Co5Pt2Pd (R3m)

The starting structure is that of Co (Fm-3m), with 1/8 of the Co replaced by Pd and 1/4 of the Co replaced by Pt in one ordered arrangement.

r2SCAN: meta-GGA DFT (our DFT code), gave the structure
PBEsol: plane-wave DFT (our DFT code), relaxed for itself
PET-OMat-S: machine-learned potential, relaxed for itself

Computing times, on virtual CPUs of a shared AMD EPYC server
Method | k-points | One run
r2SCAN (our DFT code) | 15×15×15 | 2.5 min on 12 CPUs
r2SCAN (VASP) | 15×15×15 | not given
PBEsol (our DFT code) | 15×15×15 | 1.9 min on 8 CPUs
r2SCAN+rVV10 (our DFT code) | 15×15×15 | 3.5 min on 4 CPUs
rMS-RPBEl (VASP) | 15×15×15 | not given
PET-OMat-S | n/a | under 1 s on 1 CPU
One run is the wall time to compute the 8-atom cell from scratch, at fixed geometry with those k-points, plus any analysis of its bands, orbitals and charges, which differs between methods.

r2SCAN tends to overstate a metal's moments. The density of states is a broadened average over interpolated bands, and can be 20% or more from the value at the Fermi level itself. The spins were started parallel, and another order may lie lower. The k-mesh alone can make changes of about 3% in the density of states, so its trend here is hardly resolved.

Trigonal, R3m (No. 160, hexagonal axes), with a = 2.645 Å, c = 50.394 Å
Co 3a (0, 0, 0.0027), 3a (0, 0, 0.2504), 3a (0, 0, 0.4970), 3a (0, 0, 0.1267), 3a (0, 0, 0.3730)
Pd 3a (0, 0, 0.6261)
Pt 3a (0, 0, 0.8741), 3a (0, 0, 0.7499)

At 0 K, PET-OMat-S finds no imaginary vibration at the zone centre.

Property | Method and value
Bulk modulus (GPa) | PET-OMat-S gives 191
Density of states within 0.4 eV of E_F (states/eV per atom) | r2SCAN gives 0.90, PBEsol gives 1.03